Relaxed structures: K2H6SnO6

In K2H6SnO6, one K atom in 8 was replaced by Ca or Ba. All runs used one cell of 60 atoms, in which the atoms and the lattice relaxed.

K2H6SnO6 (R-3), relaxed in r2SCAN+SOC:
{"group": "R-3", "cell": {"a": 6.559, "c": 12.588}, "sites": [["H", "18f", 0.0044, 0.442, 0.8038], ["K", "6c", 0, 0, 0.2885], ["O", "18f", 0.0402, 0.5788, 0.7599], ["Sn", "3a", 0, 0, 0]]}

Ca substituting for K in K2H6SnO6 (R-3), 1 in 8, relaxed in r2SCAN:
{"group": "R3", "cell": {"a": 13.179, "c": 12.539}, "sites": [["Ca", "3a", 0, 0, 0.2779], ["H", "9b", 0.0015, 0.774, 0.1947], ["H", "9b", 0.0032, 0.2884, 0.1894], ["H", "9b", 0.0533, 0.1566, 0.4562], ["H", "9b", 0.056, 0.8906, 0.8726], ["H", "9b", 0.057, 0.6722, 0.4723], ["H", "9b", 0.1165, 0.4427, 0.4719], ["H", "9b", 0.158, 0.1031, 0.5304], ["H", "9b", 0.1723, 0.0523, 0.1456], ["K", "3a", 0, 0, 0.7188], ["K", "9b", 0.1662, 0.3335, 0.6269], ["K", "9b", 0.1702, 0.3406, 0.0431], ["O", "9b", 0.0213, 0.2378, 0.2334], ["O", "9b", 0.0241, 0.7238, 0.2344], ["O", "9b", 0.0419, 0.1476, 0.9174], ["O", "9b", 0.0579, 0.8913, 0.3996], ["O", "9b", 0.0651, 0.3747, 0.4283], ["O", "9b", 0.126, 0.6906, 0.4288], ["O", "9b", 0.1392, 0.0994, 0.1174], ["O", "9b", 0.1797, 0.0554, 0.5732], ["Sn", "3a", 0, 0, 0.0102], ["Sn", "9b", 0.1676, 0.3356, 0.3287]]}

Ca substituting for K in K2H6SnO6 (R-3), 1 in 8, relaxed in PBEsol (doubtful: it relaxed to a cell whose proportions differ from the given one's by over 8%):
{"group": "R3", "cell": {"a": 13.65, "c": 11.556}, "sites": [["Ca", "3a", 0, 0, 0.2933], ["H", "9b", 0.0018, 0.7885, 0.1888], ["H", "9b", 0.0046, 0.3028, 0.1805], ["H", "9b", 0.0418, 0.1604, 0.4664], ["H", "9b", 0.0421, 0.8791, 0.8641], ["H", "9b", 0.0452, 0.671, 0.4786], ["H", "9b", 0.1295, 0.4554, 0.4814], ["H", "9b", 0.162, 0.1175, 0.5167], ["H", "9b", 0.1698, 0.0362, 0.1576], ["K", "3a", 0, 0, 0.7047], ["K", "9b", 0.1676, 0.8322, 0.6413], ["K", "9b", 0.1712, 0.3429, 0.0265], ["O", "9b", 0.0268, 0.7364, 0.2228], ["O", "9b", 0.027, 0.2515, 0.2219], ["O", "9b", 0.051, 0.145, 0.9094], ["O", "9b", 0.0693, 0.8977, 0.409], ["O", "9b", 0.0782, 0.3849, 0.437], ["O", "9b", 0.1192, 0.6928, 0.4385], ["O", "9b", 0.1359, 0.0849, 0.1323], ["O", "9b", 0.1825, 0.0684, 0.5626], ["Sn", "3a", 0, 0, 0.0119], ["Sn", "9b", 0.1675, 0.8313, 0.328]]}

Ca substituting for K in K2H6SnO6 (R-3), 1 in 8, relaxed in r2SCAN+SOC:
{"group": "R3", "cell": {"a": 13.166, "c": 12.554}, "sites": [["Ca", "3a", 0, 0, 0.2777], ["H", "9b", 0.0013, 0.7738, 0.1949], ["H", "9b", 0.0029, 0.2876, 0.1897], ["H", "9b", 0.0532, 0.1562, 0.4562], ["H", "9b", 0.0562, 0.8908, 0.8724], ["H", "9b", 0.0571, 0.6721, 0.4724], ["H", "9b", 0.1162, 0.4425, 0.4718], ["H", "9b", 0.1586, 0.1034, 0.5304], ["H", "9b", 0.1722, 0.0526, 0.1452], ["K", "3a", 0, 0, 0.7188], ["K", "9b", 0.1662, 0.3334, 0.6265], ["K", "9b", 0.17, 0.3403, 0.0435], ["O", "9b", 0.0211, 0.237, 0.2337], ["O", "9b", 0.0238, 0.7237, 0.2346], ["O", "9b", 0.0416, 0.1477, 0.9174], ["O", "9b", 0.0574, 0.891, 0.3998], ["O", "9b", 0.0647, 0.3745, 0.4281], ["O", "9b", 0.1261, 0.6905, 0.4288], ["O", "9b", 0.1393, 0.0998, 0.1169], ["O", "9b", 0.1799, 0.0555, 0.5733], ["Sn", "3a", 0, 0, 0.0099], ["Sn", "9b", 0.1675, 0.3354, 0.3289]]}

Ca substituting for K in K2H6SnO6 (R-3), 1 in 8, relaxed in HSE06:
{"group": "R3", "cell": {"a": 13.671, "c": 12.055}, "sites": [["Ca", "3a", 0, 0, 0.2867], ["H", "9b", 0.0048, 0.7836, 0.1924], ["H", "9b", 0.0098, 0.3031, 0.1844], ["H", "9b", 0.0495, 0.8875, 0.8726], ["H", "9b", 0.0497, 0.1629, 0.4585], ["H", "9b", 0.0507, 0.6764, 0.4725], ["H", "9b", 0.1252, 0.446, 0.4746], ["H", "9b", 0.1624, 0.1122, 0.5255], ["H", "9b", 0.1694, 0.0409, 0.1539], ["K", "3a", 0, 0, 0.7112], ["K", "9b", 0.1679, 0.3369, 0.6393], ["K", "9b", 0.1717, 0.3453, 0.0296], ["O", "9b", 0.0288, 0.2529, 0.2254], ["O", "9b", 0.03, 0.7347, 0.2268], ["O", "9b", 0.0465, 0.1453, 0.9172], ["O", "9b", 0.069, 0.897, 0.4], ["O", "9b", 0.0758, 0.3794, 0.4307], ["O", "9b", 0.12, 0.6958, 0.4315], ["O", "9b", 0.1358, 0.0871, 0.1313], ["O", "9b", 0.1822, 0.0655, 0.5698], ["Sn", "3a", 0, 0, 0.0151], ["Sn", "9b", 0.1679, 0.8318, 0.3263]]}

Ba substituting for K in K2H6SnO6 (R-3), 1 in 8, relaxed in r2SCAN (doubtful):
{"group": "R3", "cell": {"a": 13.102, "c": 12.917}, "sites": [["Ba", "3a", 0, 0, 0.2777], ["H", "9b", 0.0018, 0.7758, 0.1974], ["H", "9b", 0.0557, 0.1662, 0.4702], ["H", "9b", 0.0561, 0.6684, 0.4704], ["H", "9b", 0.0587, 0.8899, 0.8642], ["H", "9b", 0.0606, 0.3928, 0.8662], ["H", "9b", 0.1084, 0.4416, 0.4695], ["H", "9b", 0.1671, 0.1092, 0.5329], ["H", "9b", 0.1751, 0.0602, 0.1253], ["K", "3a", 0, 0, 0.7147], ["K", "9b", 0.0015, 0.5017, 0.2862], ["K", "9b", 0.0021, 0.5012, 0.7153], ["O", "9b", 0.0185, 0.2241, 0.2433], ["O", "9b", 0.0191, 0.7278, 0.244], ["O", "9b", 0.0412, 0.1494, 0.9071], ["O", "9b", 0.0584, 0.3737, 0.4258], ["O", "9b", 0.0608, 0.881, 0.4221], ["O", "9b", 0.1243, 0.6867, 0.4272], ["O", "9b", 0.1448, 0.1067, 0.0928], ["O", "9b", 0.1855, 0.0594, 0.5761], ["Sn", "3a", 0, 0, 0.9944], ["Sn", "9b", 0.1665, 0.3345, 0.3351]]}

Ba substituting for K in K2H6SnO6 (R-3), 1 in 8, relaxed in PBEsol:
{"group": "R3", "cell": {"a": 13.314, "c": 12.192}, "sites": [["Ba", "3a", 0, 0, 0.2866], ["H", "9b", 0.0014, 0.7845, 0.1902], ["H", "9b", 0.0463, 0.1654, 0.4788], ["H", "9b", 0.0476, 0.6691, 0.4788], ["H", "9b", 0.0484, 0.8805, 0.8544], ["H", "9b", 0.0538, 0.3863, 0.8587], ["H", "9b", 0.1159, 0.4487, 0.4764], ["H", "9b", 0.169, 0.1181, 0.5256], ["H", "9b", 0.1695, 0.0504, 0.1355], ["K", "3a", 0, 0, 0.7047], ["K", "9b", 0.0023, 0.5019, 0.2952], ["K", "9b", 0.0051, 0.502, 0.7069], ["O", "9b", 0.0183, 0.2275, 0.2362], ["O", "9b", 0.0192, 0.7342, 0.2378], ["O", "9b", 0.0474, 0.1482, 0.8973], ["O", "9b", 0.0633, 0.3769, 0.4333], ["O", "9b", 0.0661, 0.8868, 0.4299], ["O", "9b", 0.1187, 0.6887, 0.4346], ["O", "9b", 0.1438, 0.1004, 0.0976], ["O", "9b", 0.188, 0.0664, 0.5697], ["Sn", "3a", 0, 0, 0.9917], ["Sn", "9b", 0.0008, 0.4995, 0.0021]]}

Ba substituting for K in K2H6SnO6 (R-3), 1 in 8, relaxed in r2SCAN+SOC:
{"group": "R3", "cell": {"a": 13.101, "c": 12.918}, "sites": [["Ba", "3a", 0, 0, 0.2778], ["H", "9b", 0.0018, 0.7757, 0.1974], ["H", "9b", 0.0556, 0.1663, 0.4703], ["H", "9b", 0.0561, 0.6685, 0.4704], ["H", "9b", 0.0588, 0.8899, 0.8643], ["H", "9b", 0.0606, 0.3928, 0.8661], ["H", "9b", 0.1083, 0.4415, 0.4694], ["H", "9b", 0.1671, 0.1092, 0.533], ["H", "9b", 0.1752, 0.0603, 0.1252], ["K", "3a", 0, 0, 0.7148], ["K", "9b", 0.0015, 0.5018, 0.2861], ["K", "9b", 0.002, 0.501, 0.7153], ["O", "9b", 0.0186, 0.2242, 0.2432], ["O", "9b", 0.019, 0.7278, 0.2442], ["O", "9b", 0.0411, 0.1494, 0.9071], ["O", "9b", 0.0583, 0.3737, 0.4256], ["O", "9b", 0.0609, 0.881, 0.4221], ["O", "9b", 0.1244, 0.6867, 0.4272], ["O", "9b", 0.1448, 0.1068, 0.0928], ["O", "9b", 0.1855, 0.0595, 0.5761], ["Sn", "3a", 0, 0, 0.9944], ["Sn", "9b", 0.1665, 0.3345, 0.335]]}

Ba substituting for K in K2H6SnO6 (R-3), 1 in 8, relaxed in HSE06:
{"group": "R3", "cell": {"a": 13.315, "c": 12.828}, "sites": [["Ba", "3a", 0, 0, 0.2801], ["H", "9b", 0.0018, 0.2747, 0.1989], ["H", "9b", 0.0042, 0.7779, 0.1971], ["H", "9b", 0.0552, 0.1679, 0.47], ["H", "9b", 0.0557, 0.672, 0.4712], ["H", "9b", 0.0563, 0.8898, 0.8634], ["H", "9b", 0.1106, 0.4404, 0.4698], ["H", "9b", 0.1708, 0.1121, 0.5325], ["H", "9b", 0.1718, 0.0577, 0.1272], ["K", "3a", 0, 0, 0.7106], ["K", "9b", 0.0019, 0.5021, 0.2912], ["K", "9b", 0.0032, 0.5014, 0.7103], ["O", "9b", 0.0211, 0.227, 0.2425], ["O", "9b", 0.0216, 0.7309, 0.2437], ["O", "9b", 0.0421, 0.1473, 0.9057], ["O", "9b", 0.0617, 0.3736, 0.4261], ["O", "9b", 0.0638, 0.8831, 0.4215], ["O", "9b", 0.1231, 0.6905, 0.4283], ["O", "9b", 0.1426, 0.1039, 0.0947], ["O", "9b", 0.1885, 0.0633, 0.5761], ["Sn", "3a", 0, 0, 0.9945], ["Sn", "9b", 0.1661, 0.3335, 0.3349]]}
